Crystal record: PdCu4Sn (F-43m)

This crystal was derived from AgCu4Sn (F-43m) by replacing Ag by Pd.

How was it computed?
The geometry is from r2SCAN (our DFT code, 500 eV cutoff) under symmetry constraints. Values from PBEsol (our DFT code) follow a separate relaxation.

Computing times, on virtual CPUs of a shared AMD EPYC server
Method | k-points | One run
r2SCAN (our DFT code) | 9×9×9 | 38 s on 1 CPU
PBEsol (our DFT code) | 9×9×9 | 20 s on 1 CPU
MVS (VASP) | 9×9×9 | not given
TPSS (VASP) | 9×9×9 | not given
HSE06 (our DFT code) | 7×7×7 | 52 s on 4 CPUs
One run is the wall time to compute the 6-atom cell from scratch, at fixed geometry with those k-points, plus any analysis of its bands, orbitals and charges, which differs between methods.

The plasma energy is the unscreened one, from the bands' slopes on the Fermi surface, which was sampled on a fine grid of its own, and not on the k-mesh. It is not the plasmon's energy, which is shifted by transitions between bands. Among metals that have been measured, Drude fits to optical data mostly come within 10% of such values for simple and noble metals. They are up to about 40% lower for transition metals and their compounds, and lower still for strongly correlated ones. The resistivity is only the part that phonons cause in a perfect, ordered crystal, by the Boltzmann equation with harmonic phonons and no thermal expansion. In tests, half of 74 compounds measured 1.1 to 2 times r2SCAN's value, or 1.2 to 2.1 times PBEsol's, in part from their defects. A quarter measured more, carbides often several times as much, and a few about a third less than was computed.

Where are the atoms?
The crystal is cubic (F-43m). Its primitive cell in POSCAR format:
PdCu4Sn
1.0
0 3.4453 3.4453
3.4453 0 3.4453
3.4453 3.4453 0
Cu Pd Sn
4 1 1
Direct
0.3746 0.8762 0.3746
0.3746 0.3746 0.8762
0.3746 0.3746 0.3746
0.8762 0.3746 0.3746
0 0 0
0.75 0.75 0.75

What does the calculation predict?
Property | Method and value
Formation energy (eV/atom) | r2SCAN gives −0.058, PBEsol gives −0.087
Volume per atom (Å³) | r2SCAN gives 13.63, PBEsol gives 13.44
Resistivity from phonons at 300 K (mean over directions), in μΩ cm | r2SCAN gives 20.2, PBEsol gives 18.8
Drude plasma energy (mean over directions), in eV | r2SCAN gives 6.08, PBEsol gives 5.98

It has no band gap in r2SCAN. It has none in HSE06 either.

What is known of its stability?
At 0 K, r2SCAN finds no imaginary vibration in a supercell of 162 atoms.